Relaxed structures: CoPtNi6

One point defect at a time was put into CoPtNi6: Co-on-Ni antisite (site 1 of 2); Pt-on-Ni antisite (site 2 of 2); H interstitial. The perfect cell has 24 atoms. Its lattice was held, and the atoms relaxed.

A neutral Co-on-Ni antisite (site 1 of 2) in CoPtNi6 (P-6m2), 24-atom cell, spin-polarized, relaxed in r2SCAN:
24
Lattice="2.5173 4.36 -4.1071 2.5173 -4.36 -4.1071 -5.0345 0 -4.1071" pbc="T T T"
Ni -1.256 0.725 -10.268
Co -2.516 -4.343 -8.215
Co -1.224 -2.2 -8.214
Ni 1.226 -2.193 -8.215
Co -0.014 -0.009 -8.214
Ni 2.51 0.037 -8.215
Ni -1.294 2.168 -8.213
Ni 1.284 2.162 -8.215
Ni -1.254 -3.64 -6.165
Pt -2.518 -1.454 -6.17
Ni 0.005 -1.47 -6.17
Pt 2.518 -1.453 -6.151
Ni -3.759 0.73 -6.152
Ni -1.24 0.714 -6.161
Ni 1.252 0.72 -6.163
Ni -2.51 2.906 -6.156
Pt 0.005 2.904 -6.161
Ni 1.214 -2.192 -4.109
Ni -2.522 0.035 -4.106
Co -0.016 0.009 -4.107
Ni 2.505 0.045 -4.105
Ni 1.287 2.167 -4.106
Ni 0.003 -1.444 -2.052
Ni -1.238 0.717 -2.053

A neutral Co-on-Ni antisite (site 1 of 2) in CoPtNi6 (P-6m2), 24-atom cell, spin-polarized, relaxed in PBEsol:
24
Lattice="2.5048 4.3384 -4.0862 2.5048 -4.3384 -4.0862 -5.0096 0 -4.0862" pbc="T T T"
Ni 0.004 -1.443 -10.206
Ni -1.246 0.72 -10.215
Co -1.217 -2.19 -8.172
Ni 1.213 -2.19 -8.172
Co -0.006 -0.003 -8.172
Ni 2.499 0.041 -8.174
Ni -1.291 2.154 -8.17
Ni -1.253 -3.621 -6.139
Pt -2.506 -1.447 -6.132
Ni 0.003 -1.445 -6.139
Pt 2.505 -1.445 -6.126
Ni -3.756 0.72 -6.12
Ni -1.243 0.717 -6.131
Ni 1.247 0.719 -6.13
Pt 0.003 2.89 -6.129
Co 2.504 -4.332 -4.087
Ni -1.22 -2.186 -4.088
Ni 1.219 -2.186 -4.088
Ni -2.506 0.044 -4.086
Co -0.004 0.002 -4.086
Ni 2.503 0.037 -4.084
Ni 1.283 2.15 -4.084
Ni 0.001 -1.44 -2.043
Ni -1.243 0.718 -2.042

A neutral Pt-on-Ni antisite (site 2 of 2) in CoPtNi6 (P-6m2), 24-atom cell, spin-polarized, relaxed in r2SCAN:
24
Lattice="2.5173 4.36 -4.1071 2.5173 -4.36 -4.1071 -5.0345 0 -4.1071" pbc="T T T"
Ni 0.003 -1.456 -10.259
Ni -1.238 0.735 -10.26
Ni 1.212 0.702 -10.261
Ni -1.239 -2.197 -8.201
Ni 1.207 -2.171 -8.232
Ni -2.51 0.043 -8.207
Co -0.011 0.006 -8.214
Ni 2.484 0.04 -8.196
Ni -1.292 2.153 -8.222
Co -2.494 4.337 -8.175
Pt -2.516 -1.454 -6.161
Ni -0.002 -1.401 -6.168
Pt 2.558 -1.393 -6.155
Ni -3.733 0.742 -6.158
Ni -1.256 0.705 -6.168
Ni 1.262 0.725 -6.169
Pt -0.032 2.841 -6.166
Ni 2.525 2.862 -6.163
Ni -1.234 -2.188 -4.121
Ni 1.226 -2.174 -4.083
Ni -2.539 0.025 -4.131
Co 0.032 -0.009 -4.146
Ni 1.293 2.16 -4.107
Pt -1.257 0.726 -2.054

A neutral Pt-on-Ni antisite (site 2 of 2) in CoPtNi6 (P-6m2), 24-atom cell, spin-polarized, relaxed in PBEsol:
24
Lattice="2.5048 4.3384 -4.0862 2.5048 -4.3384 -4.0862 -5.0096 0 -4.0862" pbc="T T T"
Ni 0.001 -1.444 -10.211
Ni -1.235 0.733 -10.212
Ni 1.214 0.704 -10.208
Ni -1.223 -2.19 -8.165
Ni 1.208 -2.163 -8.188
Ni -2.501 0.05 -8.164
Co -0.009 0.005 -8.172
Ni 2.477 0.035 -8.157
Ni -1.294 2.141 -8.181
Co -2.484 4.319 -8.135
Pt -2.501 -1.449 -6.129
Ni -0.003 -1.404 -6.136
Pt 2.542 -1.389 -6.122
Ni -3.724 0.732 -6.131
Ni -1.252 0.703 -6.133
Ni 1.251 0.721 -6.133
Pt -0.031 2.831 -6.137
Ni 2.513 2.858 -6.128
Ni -1.22 -2.184 -4.093
Ni 1.221 -2.159 -4.064
Ni -2.53 0.022 -4.108
Co 0.028 -0.008 -4.124
Ni 1.282 2.152 -4.086
Pt -1.246 0.719 -2.043

A neutral H interstitial in CoPtNi6 (P-6m2), 24-atom cell, spin-polarized, relaxed in r2SCAN:
{"group": "R3", "cell": {"a": 8.72, "c": 12.321}, "sites": [["Co", "9b", 0.0003, 0.3351, 0.6512], ["H", "3a", 0, 0, 0.5682], ["Ni", "9b", 0.0001, 0.8376, 0.9827], ["Ni", "9b", 0.0001, 0.1717, 0.4815], ["Ni", "9b", 0.0001, 0.1671, 0.1493], ["Ni", "9b", 0.0005, 0.838, 0.3161], ["Ni", "9b", 0.1661, 0.1653, 0.6511], ["Ni", "9b", 0.1661, 0.4994, 0.4832], ["Pt", "9b", 0.0013, 0.6675, 0.8176]]}

A neutral H interstitial in CoPtNi6 (P-6m2), 24-atom cell, spin-polarized, relaxed in PBEsol:
{"group": "R3", "cell": {"a": 8.677, "c": 12.258}, "sites": [["Co", "9b", 0.0003, 0.3349, 0.3434], ["H", "3a", 0, 0, 0.261], ["Ni", "9b", 0, 0.1671, 0.8433], ["Ni", "9b", 0.0001, 0.1712, 0.175], ["Ni", "9b", 0.0002, 0.8379, 0.0097], ["Ni", "9b", 0.1621, 0.162, 0.6766], ["Ni", "9b", 0.1656, 0.1653, 0.3446], ["Ni", "9b", 0.1661, 0.4993, 0.1771], ["Pt", "9b", 0.0013, 0.6675, 0.5099]]}
